Relaxed structures: Ta2W2TiC5

Films of Ta2W2TiC5 with (110) faces were cut to different thicknesses. Each has the bulk's composition, and bare surfaces. Indices refer to the conventional cell of the ordered crystal (I4/mmm). The in-plane lattice was held at the bulk's, and all atoms relaxed.

The (110) surface of Ta2W2TiC5 (I4/mmm), 4.4 Å film, relaxed in PBEsol (VASP):
20
Lattice="11.1204 0.0001 0 -0.863 4.2951 0 0 0 15.1905" pbc="T T F"
C 2.09 0.42 6.484
C 6.435 1.293 6.477
C -0.431 2.148 6.499
C 3.822 3.002 6.477
C 8.167 3.875 6.484
Ti 0 0 6.562
Ta 4.264 0.857 6.577
W 8.621 1.732 6.639
W 1.636 2.563 6.639
Ta 5.993 3.438 6.577
W 2.068 0.415 8.552
Ta 6.425 1.291 8.613
Ti -0.431 2.148 8.628
Ta 3.833 3.004 8.613
W 8.19 3.88 8.552
C 0 0 8.691
C 4.254 0.855 8.714
C 8.599 1.728 8.706
C 1.659 2.568 8.706
C 6.004 3.441 8.714

The (110) surface of Ta2W2TiC5 (I4/mmm), 6.6 Å film, relaxed in PBEsol (VASP):
30
Lattice="11.1204 0.0001 0 -0.863 4.2951 0 0 0 17.381" pbc="T T F"
C 2.098 0.422 6.416
C 6.442 1.294 6.386
C 3.815 3.001 6.386
C 8.159 3.874 6.416
C -0.431 2.148 6.501
Ti 0 0 6.624
Ta 4.241 0.852 6.616
Ta 6.016 3.443 6.616
W 8.612 1.73 6.678
W 1.646 2.565 6.678
C 0 0 8.691
W 2.063 0.415 8.691
C 4.243 0.853 8.691
Ta 6.413 1.289 8.691
C 8.599 1.728 8.691
Ti -0.431 2.148 8.691
C 1.659 2.567 8.691
Ta 3.844 3.007 8.691
C 6.014 3.443 8.691
W 8.194 3.881 8.691
W 8.612 1.73 10.703
W 1.646 2.565 10.703
Ti 0 0 10.758
Ta 4.241 0.852 10.765
Ta 6.016 3.443 10.765
C -0.431 2.148 10.88
C 2.098 0.422 10.965
C 6.442 1.294 10.995
C 3.815 3.001 10.995
C 8.159 3.874 10.965

The (110) surface of Ta2W2TiC5 (I4/mmm), 8.8 Å film, relaxed in PBEsol (VASP):
40
Lattice="11.1204 0.0001 0 -0.863 4.2951 0 0 0 19.5715" pbc="T T F"
C 6.436 1.293 6.411
C 3.821 3.002 6.411
C 2.096 0.421 6.459
C -0.431 2.148 6.483
C 8.161 3.874 6.459
Ti 0 0 6.626
Ta 4.254 0.855 6.595
Ta 6.003 3.44 6.595
W 8.627 1.733 6.679
W 1.63 2.562 6.679
C 4.238 0.852 8.635
C 6.019 3.444 8.635
C 0 0 8.69
W 2.054 0.413 8.723
Ta 6.428 1.292 8.748
C 8.598 1.728 8.662
C 1.659 2.568 8.662
Ta 3.829 3.004 8.748
W 8.203 3.883 8.723
Ti -0.431 2.148 8.757
Ti 0 0 10.814
Ta 4.261 0.856 10.824
W 8.635 1.735 10.848
W 1.622 2.56 10.848
Ta 5.997 3.439 10.824
C 2.09 0.42 10.91
C 6.451 1.296 10.936
C -0.431 2.148 10.881
C 3.807 2.999 10.936
C 8.167 3.875 10.91
W 2.062 0.414 12.893
Ti -0.431 2.148 12.945
W 8.196 3.881 12.893
Ta 6.435 1.293 12.976
Ta 3.823 3.002 12.976
C 0 0 13.088
C 8.593 1.726 13.112
C 1.665 2.569 13.112
C 4.252 0.854 13.16
C 6.005 3.441 13.16
